Relaxed structures: Zr2FePd

In Zr2FePd, a fraction x of the Zr atoms was replaced by Sc. Every composition used one cell of 8 atoms with 4 of these sites, and the atoms and the lattice relaxed.

Zr2FePd (P4/mmm), spin-polarized, relaxed in PBEsol (our DFT code):
{"group": "P4/mmm", "cell": {"a": 3.187, "c": 6.611}, "sites": [["Fe", "1c", 0.5, 0.5, 0], ["Pd", "1d", 0.5, 0.5, 0.5], ["Zr", "2g", 0, 0, 0.2322]]}

Zr2FePd (P4/mmm), spin-polarized, relaxed in HSE06 (our DFT code) (doubtful):
{"group": "P4/mmm", "cell": {"a": 3.288, "c": 6.722}, "sites": [["Fe", "1c", 0.5, 0.5, 0], ["Pd", "1d", 0.5, 0.5, 0.5], ["Zr", "2g", 0, 0, 0.2419]]}

Zr2FePd (P4/mmm), spin-polarized, relaxed in HSEsol (our DFT code) (doubtful):
{"group": "P4/mmm", "cell": {"a": 3.257, "c": 6.643}, "sites": [["Fe", "1c", 0.5, 0.5, 0], ["Pd", "1d", 0.5, 0.5, 0.5], ["Zr", "2g", 0, 0, 0.2413]]}

Zr3ScFe2Pd2 (I4mm), spin-polarized, relaxed in PBEsol (our DFT code):
{"group": "I4mm", "cell": {"a": 4.494, "c": 13.13}, "sites": [["Fe", "4b", 0, 0.5, 0.4988], ["Pd", "4b", 0, 0.5, 0.249], ["Sc", "2a", 0, 0, 0.1191], ["Zr", "2a", 0, 0, 0.3837], ["Zr", "2a", 0, 0, 0.6152], ["Zr", "2a", 0, 0, 0.8864]]}

ZrScFePd (I4/mmm), spin-polarized, relaxed in PBEsol (our DFT code):
{"group": "I4/mmm", "cell": {"a": 4.422, "c": 13.314}, "sites": [["Fe", "4d", 0, 0.5, 0.25], ["Pd", "4c", 0, 0.5, 0], ["Sc", "4e", 0, 0, 0.1308], ["Zr", "4e", 0, 0, 0.362]]}

ZrScFePd (I4/mmm), spin-polarized, relaxed in HSE06 (our DFT code) (doubtful):
{"group": "I4/mmm", "cell": {"a": 4.644, "c": 13.302}, "sites": [["Fe", "4d", 0, 0.5, 0.25], ["Pd", "4c", 0, 0.5, 0], ["Sc", "4e", 0, 0, 0.1251], ["Zr", "4e", 0, 0, 0.3706]]}

ZrScFePd (I4/mmm), spin-polarized, relaxed in HSEsol (our DFT code) (doubtful):
{"group": "I4/mmm", "cell": {"a": 4.593, "c": 13.156}, "sites": [["Fe", "4d", 0, 0.5, 0.25], ["Pd", "4c", 0, 0.5, 0], ["Sc", "4e", 0, 0, 0.1255], ["Zr", "4e", 0, 0, 0.37]]}

ZrSc3Fe2Pd2 (I4mm), relaxed in PBEsol (our DFT code):
{"group": "I4mm", "cell": {"a": 4.417, "c": 13.167}, "sites": [["Fe", "4b", 0, 0.5, 0.4982], ["Pd", "4b", 0, 0.5, 0.2496], ["Sc", "2a", 0, 0, 0.1179], ["Sc", "2a", 0, 0, 0.3839], ["Sc", "2a", 0, 0, 0.6144], ["Zr", "2a", 0, 0, 0.888]]}

ZrSc3Fe2Pd2 (I4mm), relaxed in OFR2 (VASP):
{"group": "I4mm", "cell": {"a": 4.447, "c": 13.148}, "sites": [["Fe", "4b", 0, 0.5, 0.498], ["Pd", "4b", 0, 0.5, 0.2499], ["Sc", "2a", 0, 0, 0.1183], ["Sc", "2a", 0, 0, 0.3836], ["Sc", "2a", 0, 0, 0.6147], ["Zr", "2a", 0, 0, 0.8877]]}

Sc2FePd (P4/mmm), relaxed in PBEsol (our DFT code):
{"group": "P4/mmm", "cell": {"a": 3.154, "c": 6.351}, "sites": [["Fe", "1c", 0.5, 0.5, 0], ["Pd", "1d", 0.5, 0.5, 0.5], ["Sc", "2g", 0, 0, 0.2312]]}

Sc2FePd (P4/mmm), relaxed in OFR2 (VASP):
{"group": "P4/mmm", "cell": {"a": 3.173, "c": 6.359}, "sites": [["Fe", "1c", 0.5, 0.5, 0], ["Pd", "1d", 0.5, 0.5, 0.5], ["Sc", "2g", 0, 0, 0.2316]]}

Sc2FePd (P4/mmm), relaxed in HSE06 (our DFT code):
{"group": "P4/mmm", "cell": {"a": 3.198, "c": 6.405}, "sites": [["Fe", "1c", 0.5, 0.5, 0], ["Pd", "1d", 0.5, 0.5, 0.5], ["Sc", "2g", 0, 0, 0.2298]]}

Sc2FePd (P4/mmm), relaxed in HSEsol (our DFT code):
{"group": "P4/mmm", "cell": {"a": 3.164, "c": 6.33}, "sites": [["Fe", "1c", 0.5, 0.5, 0], ["Pd", "1d", 0.5, 0.5, 0.5], ["Sc", "2g", 0, 0, 0.2301]]}
